Relaxed structures: Rb2PtC2

In Rb2PtC2, one C atom in 12 was replaced by B, N or Ga. All runs used one cell of 30 atoms, in which the atoms and the lattice relaxed.

B substituting for C in Rb2PtC2 (P-3m1), 1 in 12, spin-polarized, relaxed in PBE (VASP):
{"group": "P31m", "cell": {"a": 9.518, "c": 10.534}, "sites": [["B", "1a", 0, 0, 0.562], ["C", "1a", 0, 0, 0.0607], ["C", "1a", 0, 0, 0.428], ["C", "1a", 0, 0, 0.9393], ["C", "2b", "1/3", "2/3", 0.0616], ["C", "2b", "1/3", "2/3", 0.4405], ["C", "2b", "1/3", "2/3", 0.5616], ["C", "2b", "1/3", "2/3", 0.9405], ["Pt", "1a", 0, 0, 0.246], ["Pt", "1a", 0, 0, 0.7516], ["Pt", "2b", "1/3", "2/3", 0.251], ["Pt", "2b", "1/3", "2/3", 0.7511], ["Rb", "3c", 0, 0.3367, 0.1144], ["Rb", "3c", 0, 0.3381, 0.6133], ["Rb", "3c", 0, 0.6654, 0.8842], ["Rb", "3c", 0, 0.6657, 0.388]]}

N substituting for C in Rb2PtC2 (P-3m1), 1 in 12, relaxed in PBE (VASP):
{"group": "P31m", "cell": {"a": 9.514, "c": 10.434}, "sites": [["C", "1a", 0, 0, 0.0611], ["C", "1a", 0, 0, 0.5588], ["C", "1a", 0, 0, 0.9378], ["C", "2b", "1/3", "2/3", 0.0618], ["C", "2b", "1/3", "2/3", 0.4396], ["C", "2b", "1/3", "2/3", 0.5617], ["C", "2b", "1/3", "2/3", 0.9397], ["N", "1a", 0, 0, 0.4419], ["Pt", "1a", 0, 0, 0.2477], ["Pt", "1a", 0, 0, 0.746], ["Pt", "2b", "1/3", "2/3", 0.2507], ["Pt", "2b", "1/3", "2/3", 0.7508], ["Rb", "3c", 0, 0.3363, 0.1084], ["Rb", "3c", 0, 0.3418, 0.6168], ["Rb", "3c", 0, 0.6631, 0.3847], ["Rb", "3c", 0, 0.6649, 0.8893]]}

Ga substituting for C in Rb2PtC2 (P-3m1), 1 in 12, spin-polarized, relaxed in PBE (VASP):
30
Lattice="0 9.8151 0.032 -8.3196 4.9076 0.016 0 0.0361 10.5533" pbc="T T T"
C -2.859 4.827 0.589
C -0.006 9.189 0.644
C -5.474 9.735 0.605
Rb -2.581 1.536 1.243
Rb -0.006 6.124 1.155
Rb -5.751 6.444 1.259
Pt -2.867 4.831 2.587
Pt -0.006 9.302 2.557
Pt -5.465 9.738 2.603
Rb -2.902 8.001 3.91
Rb -5.431 12.909 3.926
Rb -0.006 3.674 4.393
C -2.835 4.925 4.591
C -5.497 9.832 4.608
Ga -0.006 0.204 4.762
C -2.771 5.005 5.865
C -5.561 9.913 5.881
C -0.006 1.1 6.359
Rb -2.962 1.821 6.544
Rb -5.37 6.728 6.56
Rb -0.006 6.808 6.714
Pt -2.757 5.016 7.871
Pt -5.576 9.924 7.887
Pt -0.006 0.289 8.08
Rb -0.006 3.441 9.03
Rb -2.851 8.17 9.494
Rb -5.482 13.077 9.51
C -2.801 4.937 9.867
C -0.006 9.497 9.946
C -5.531 9.844 9.883
